Computed properties of IrNiGe2Si2 (R-3m)

The starting structure is that of CoNiSi4 (R-3m), with half of the Si replaced by Ge and Co replaced by Ir in one ordered arrangement.

How was it computed?
VASP relaxed the cell in r2SCAN, with PBE PAW potentials (Si, Ni, Ge_d, Ir), a 500 eV cutoff, Gaussian smearing of 0.1 eV. That geometry also served for the hybrid HSE06 (VASP). A copy was also relaxed with PBEsol (GPAW).

Computing times, on virtual CPUs of a shared Intel Xeon server
Method | k-points | One run
r2SCAN (VASP) | 10×10×10 | not given
r2SCAN (GPAW) | 10×10×10 | 11 min on 6 CPUs
PBEsol (GPAW) | 10×10×10 | 2.5 min on 8 CPUs
r2SCAN-L (VASP) | 10×10×10 | not given
TPSS (VASP) | 10×10×10 | not given
HSE06 (VASP) | 8×8×8 | not given
RPA@r2SCAN (VASP) | n/a | not given
PBEsol+DMFT (w2dynamics) | 10×10×10 | not given
One run is the wall time to compute the 6-atom cell from scratch, at fixed geometry with those k-points, plus any analysis of its bands, orbitals and charges, which differs between methods. HSE06 (VASP) takes its exact exchange from every second k-point along each axis. The RPA's time for a cell covers about twenty starts of its program, on the primitive cell and several k-meshes, which count as one run. DMFT's k-points and times are for primitive cells, which can have fewer atoms, and one run covers its bands and all the iterations of its loop.

The properties listed below are for a state with no moment on Ni. HSE06 tends to make a metal's bands too wide and its moments too large, so a GGA is often nearer to measurement. The density of states is a broadened average over interpolated bands, and can be 20% or more from the value at the Fermi level itself.

Where are the atoms?
The crystal is trigonal (R-3m). Its primitive cell in POSCAR format:
IrNiGe2Si2
1.0
-4.0013 0 0
2.0007 -3.4652 0
2.0007 1.1551 6.5922
Si Ni Ge Ir
2 1 2 1
Direct
0.743 0.8715 0.6145
0.257 0.1285 0.3855
0 0.5 0.5
0.7616 0.3808 0.1424
0.2384 0.6192 0.8576
0 0 0

What does the calculation predict?
Property | Method and value
Formation energy (eV/atom) | r2SCAN gives −0.243, PBEsol gives −0.316
Volume per atom (Å³) | r2SCAN gives 15.23, PBEsol gives 15.22
Density of states at E_F (states/eV per atom) | r2SCAN gives 0.27, HSE06 gives 0.20, PBEsol gives 0.31

It has no band gap in r2SCAN. It has none in HSE06 either. Dynamical mean-field theory (PBEsol+DMFT in w2dynamics; U = 8.5 eV and J = 0.93 eV on Ni d) describes the paramagnet at 600 K. Such results depend on U and J. The paramagnet is a Fermi liquid. It has a mass enhancement of 1.0 and no large unscreened d moment.

What is known of its stability?
At 0 K, the machine-learned potential MACE-MPA-0 finds no imaginary vibration in a supercell of 48 atoms. The RPA's numerical error is about 5 meV per atom in a crystal with a clear gap and 15 in one without, or at times three times that, so it doesn't resolve smaller differences. Its formation energies count from magnetic elements whose own energies can be 0.1 to 0.2 eV per atom off. In RPA@r2SCAN (VASP), at the r2SCAN geometry, this crystal's formation energy from the elements is −0.166 eV/atom.